Relaxed structures: AgInSe2

A uniaxial stress strained AgInSe2 along [1-100]. Positive strain is tensile. The atoms and the rest of the lattice relaxed, so that the only stress is the imposed one.

AgInSe2 (R-3m), relaxed in r2SCAN-L (VASP):
{"group": "R-3m", "cell": {"a": 3.979, "c": 20.024}, "sites": [["Ag", "3a", 0, 0, 0], ["In", "3b", 0, 0, 0.5], ["Se", "6c", 0, 0, 0.2461]]}

AgInSe2 (R-3m), -1.5% uniaxial strain along [1-100], relaxed in r2SCAN (our DFT code):
{"group": "C2/m", "cell": {"a": 6.762, "b": 3.981, "c": 7.047, "beta": 108.86}, "sites": [["Ag", "2a", 0, 0, 0], ["In", "2d", 0, 0.5, 0.5], ["Se", "4i", 0.2474, 0, 0.7389]]}

AgInSe2 (R-3m), -1.5% uniaxial strain along [1-100], relaxed in PBEsol (our DFT code):
{"group": "C2/m", "cell": {"a": 6.722, "b": 3.958, "c": 6.867, "beta": 109.24}, "sites": [["Ag", "2a", 0, 0, 0], ["In", "2d", 0, 0.5, 0.5], ["Se", "4i", 0.2498, 0, 0.7507]]}

AgInSe2 (R-3m), -1.5% uniaxial strain along [1-100], relaxed in r2SCAN+rVV10 (our DFT code):
{"group": "C2/m", "cell": {"a": 6.73, "b": 3.962, "c": 7.0, "beta": 109.0}, "sites": [["Ag", "2a", 0, 0, 0], ["In", "2d", 0, 0.5, 0.5], ["Se", "4i", 0.2486, 0, 0.7407]]}

AgInSe2 (R-3m), -1.5% uniaxial strain along [1-100], relaxed in HSE06 (our DFT code):
{"group": "C2/m", "cell": {"a": 6.744, "b": 3.973, "c": 7.126, "beta": 108.92}, "sites": [["Ag", "2a", 0, 0, 0], ["In", "2d", 0, 0.5, 0.5], ["Se", "4i", 0.2493, 0, 0.7338]]}

AgInSe2 (R-3m), -1.5% uniaxial strain along [1-100], relaxed in HSEsol (our DFT code):
{"group": "C2/m", "cell": {"a": 6.672, "b": 3.929, "c": 6.991, "beta": 109.03}, "sites": [["Ag", "2a", 0, 0, 0], ["In", "2d", 0, 0.5, 0.5], ["Se", "4i", 0.2498, 0, 0.7376]]}

AgInSe2 (R-3m), -0.75% uniaxial strain along [1-100], relaxed in r2SCAN (our DFT code):
{"group": "C2/m", "cell": {"a": 6.814, "b": 3.972, "c": 7.032, "beta": 108.95}, "sites": [["Ag", "2a", 0, 0, 0], ["In", "2d", 0, 0.5, 0.5], ["Se", "4i", 0.247, 0, 0.739]]}

AgInSe2 (R-3m), -0.75% uniaxial strain along [1-100], relaxed in PBEsol (our DFT code):
{"group": "C2/m", "cell": {"a": 6.773, "b": 3.949, "c": 6.85, "beta": 109.33}, "sites": [["Ag", "2a", 0, 0, 0], ["In", "2d", 0, 0.5, 0.5], ["Se", "4i", 0.2499, 0.5, 0.2491]]}

AgInSe2 (R-3m), -0.75% uniaxial strain along [1-100], relaxed in r2SCAN+rVV10 (our DFT code):
{"group": "C2/m", "cell": {"a": 6.781, "b": 3.953, "c": 6.982, "beta": 109.05}, "sites": [["Ag", "2a", 0, 0, 0], ["In", "2d", 0, 0.5, 0.5], ["Se", "4i", 0.248, 0, 0.7408]]}

AgInSe2 (R-3m), -0.75% uniaxial strain along [1-100], relaxed in HSE06 (our DFT code):
{"group": "C2/m", "cell": {"a": 6.795, "b": 3.963, "c": 7.108, "beta": 108.9}, "sites": [["Ag", "2a", 0, 0, 0], ["In", "2d", 0, 0.5, 0.5], ["Se", "4i", 0.2476, 0, 0.7339]]}

AgInSe2 (R-3m), -0.75% uniaxial strain along [1-100], relaxed in HSEsol (our DFT code):
{"group": "C2/m", "cell": {"a": 6.723, "b": 3.92, "c": 6.97, "beta": 109.01}, "sites": [["Ag", "2a", 0, 0, 0], ["In", "2d", 0, 0.5, 0.5], ["Se", "4i", 0.2482, 0, 0.7379]]}

AgInSe2 (R-3m), -0.75% uniaxial strain along [1-100], relaxed in LDA (CP2K):
{"group": "C2/m", "cell": {"a": 6.733, "b": 3.925, "c": 6.79, "beta": 109.44}, "sites": [["Ag", "2a", 0, 0, 0], ["In", "2d", 0, 0.5, 0.5], ["Se", "4i", 0.249, 0.5, 0.2471]]}

AgInSe2 (R-3m), +0.75% uniaxial strain along [1-100], relaxed in r2SCAN (our DFT code):
{"group": "C2/m", "cell": {"a": 6.917, "b": 3.955, "c": 7.001, "beta": 109.14}, "sites": [["Ag", "2a", 0, 0, 0], ["In", "2d", 0, 0.5, 0.5], ["Se", "4i", 0.2456, 0, 0.7393]]}

AgInSe2 (R-3m), +0.75% uniaxial strain along [1-100], relaxed in PBEsol (our DFT code):
{"group": "C2/m", "cell": {"a": 6.876, "b": 3.931, "c": 6.817, "beta": 109.57}, "sites": [["Ag", "2a", 0, 0, 0], ["In", "2d", 0, 0.5, 0.5], ["Se", "4i", 0.2494, 0.5, 0.2488]]}

AgInSe2 (R-3m), +0.75% uniaxial strain along [1-100], relaxed in r2SCAN+rVV10 (our DFT code):
{"group": "C2/m", "cell": {"a": 6.883, "b": 3.936, "c": 6.945, "beta": 109.11}, "sites": [["Ag", "2a", 0, 0, 0], ["In", "2d", 0, 0.5, 0.5], ["Se", "4i", 0.2457, 0, 0.7411]]}

AgInSe2 (R-3m), +0.75% uniaxial strain along [1-100], relaxed in HSE06 (our DFT code):
{"group": "C2/m", "cell": {"a": 6.902, "b": 3.937, "c": 7.012, "beta": 105.16}, "sites": [["Ag", "2a", 0, 0, 0], ["In", "2d", 0, 0.5, 0.5], ["Se", "4i", 0.2159, 0, 0.7318]]}

AgInSe2 (R-3m), +0.75% uniaxial strain along [1-100], relaxed in HSEsol (our DFT code):
{"group": "C2/m", "cell": {"a": 6.826, "b": 3.894, "c": 6.89, "beta": 106.87}, "sites": [["Ag", "2a", 0, 0, 0], ["In", "2d", 0, 0.5, 0.5], ["Se", "4i", 0.2256, 0, 0.7377]]}

AgInSe2 (R-3m), +0.75% uniaxial strain along [1-100], relaxed in LDA (CP2K):
{"group": "C2/m", "cell": {"a": 6.835, "b": 3.908, "c": 6.754, "beta": 109.58}, "sites": [["Ag", "2a", 0, 0, 0], ["In", "2d", 0, 0.5, 0.5], ["Se", "4i", 0.2492, 0.5, 0.2468]]}

AgInSe2 (R-3m), +1.5% uniaxial strain along [1-100], relaxed in r2SCAN (our DFT code):
{"group": "C2/m", "cell": {"a": 6.97, "b": 3.938, "c": 6.942, "beta": 106.8}, "sites": [["Ag", "2a", 0, 0, 0], ["In", "2d", 0, 0.5, 0.5], ["Se", "4i", 0.2244, 0, 0.7382]]}

AgInSe2 (R-3m), +1.5% uniaxial strain along [1-100], relaxed in r2SCAN+rVV10 (our DFT code):
{"group": "C2/m", "cell": {"a": 6.934, "b": 3.921, "c": 6.899, "beta": 107.87}, "sites": [["Ag", "2a", 0, 0, 0], ["In", "2d", 0, 0.5, 0.5], ["Se", "4i", 0.2321, 0, 0.741]]}

AgInSe2 (R-3m), +1.5% uniaxial strain along [1-100], relaxed in r2SCAN-L (VASP):
{"group": "C2/m", "cell": {"a": 6.998, "b": 3.951, "c": 6.984, "beta": 106.55}, "sites": [["Ag", "2a", 0, 0, 0], ["In", "2d", 0, 0.5, 0.5], ["Se", "4i", 0.2226, 0, 0.7371]]}

AgInSe2 (R-3m), +1.5% uniaxial strain along [1-100], relaxed in HSE06 (our DFT code):
{"group": "C2/m", "cell": {"a": 6.958, "b": 3.931, "c": 6.996, "beta": 104.67}, "sites": [["Ag", "2a", 0, 0, 0], ["In", "2d", 0, 0.5, 0.5], ["Se", "4i", 0.2126, 0, 0.7312]]}

AgInSe2 (R-3m), +1.5% uniaxial strain along [1-100], relaxed in HSEsol (our DFT code):
{"group": "C2/m", "cell": {"a": 6.877, "b": 3.887, "c": 6.87, "beta": 106.85}, "sites": [["Ag", "2a", 0, 0, 0], ["In", "2d", 0, 0.5, 0.5], ["Se", "4i", 0.2243, 0, 0.7378]]}

AgInSe2 (R-3m), +1.5% uniaxial strain along [1-100], other dimensions held, relaxed in r2SCAN (our DFT code):
{"group": "C2/m", "cell": {"a": 6.968, "b": 3.964, "c": 7.028, "beta": 109.3}, "sites": [["Ag", "2a", 0, 0, 0], ["In", "2d", 0, 0.5, 0.5], ["Se", "4i", 0.243, 0, 0.7386]]}

AgInSe2 (R-3m), +1.5% uniaxial strain along [1-100], other dimensions held, relaxed in PBEsol (our DFT code):
{"group": "C2/m", "cell": {"a": 6.927, "b": 3.94, "c": 6.844, "beta": 109.72}, "sites": [["Ag", "2a", 0, 0, 0], ["In", "2d", 0, 0.5, 0.5], ["Se", "4i", 0.2486, 0.5, 0.2493]]}

AgInSe2 (R-3m), +1.5% uniaxial strain along [1-100], other dimensions held, relaxed in r2SCAN+rVV10 (our DFT code):
{"group": "C2/m", "cell": {"a": 6.935, "b": 3.945, "c": 6.974, "beta": 109.36}, "sites": [["Ag", "2a", 0, 0, 0], ["In", "2d", 0, 0.5, 0.5], ["Se", "4i", 0.2453, 0, 0.7404]]}

AgInSe2 (R-3m), +1.5% uniaxial strain along [1-100], other dimensions held, relaxed in HSE06 (our DFT code):
{"group": "C2/m", "cell": {"a": 6.949, "b": 3.953, "c": 7.097, "beta": 109.05}, "sites": [["Ag", "2a", 0, 0, 0], ["In", "2d", 0, 0.5, 0.5], ["Se", "4i", 0.2404, 0, 0.7335]]}

AgInSe2 (R-3m), +1.5% uniaxial strain along [1-100], other dimensions held, relaxed in HSEsol (our DFT code):
{"group": "C2/m", "cell": {"a": 6.875, "b": 3.911, "c": 6.959, "beta": 109.23}, "sites": [["Ag", "2a", 0, 0, 0], ["In", "2d", 0, 0.5, 0.5], ["Se", "4i", 0.2376, 0, 0.7379]]}

AgInSe2 (R-3m), +1.5% uniaxial strain along [1-100], other dimensions held, relaxed in LDA (CP2K):
{"group": "C2/m", "cell": {"a": 6.885, "b": 3.917, "c": 6.783, "beta": 109.78}, "sites": [["Ag", "2a", 0, 0, 0], ["In", "2d", 0, 0.5, 0.5], ["Se", "4i", 0.2485, 0.5, 0.2471]]}
